Monoclinic IrCoNi2Si8 from first principles

This crystal was built from RuCoNi2Si8 (P2/m; itself made from NiSi2 by substitution) by replacing Ru by Ir.

PBE: plane-wave DFT (VASP), gave the structure
SevenNet-l3i5: machine-learned potential, relaxed for itself
MS2: meta-GGA DFT (VASP), relaxed for itself

Computing times, on virtual CPUs of a shared server
Method | k-points | One run
PBE (VASP) | 5×8×5 | 2.6 min on 2 CPUs
MS2 (VASP) | 5×8×5 | 4.3 min on 8 CPUs
SevenNet-l3i5 | n/a | 1.1 s on 1 CPU
One run is the wall time to compute the 12-atom cell from scratch, at fixed geometry with those k-points, plus any analysis of its bands, orbitals and charges, which differs between methods.

The density of states is a broadened average over interpolated bands, and can be 20% or more from the value at the Fermi level itself. The properties listed below are for a state with no moment on Co or Ni.

{"space_group": "P2/m (No. 10)", "abc_angstrom": [6.743, 3.861, 6.763], "angles": [90, 109.85, 90], "sites": [["Si", "2n", 0.8758, 0.5, 0.1137], ["Si", "2n", 0.6157, 0.5, 0.3707], ["Si", "2m", 0.3692, 0, 0.1218], ["Si", "2m", 0.1294, 0, 0.3611], ["Co", "1a", 0, 0, 0], ["Ni", "1e", 0.5, 0.5, 0], ["Ni", "1g", 0.5, 0, 0.5], ["Ir", "1f", 0, 0.5, 0.5]]}

At 0 K, SevenNet-l3i5 finds no imaginary vibration in a supercell of 24 atoms.

Method | Formation energy (eV/atom) | Volume per atom (Å³) | Bulk modulus (GPa) | Density of states within 0.4 eV of E_F (states/eV per atom)
PBE | −0.429 | 13.80 | n/a | 0.23
SevenNet-l3i5 | −0.434 | 13.71 | 151 | n/a
MS2 | n/a | 13.42 | n/a | 0.21

It has no band gap in PBE. The tight-binding model GFN1-xTB has no result, as it relaxes the crystal to another structure.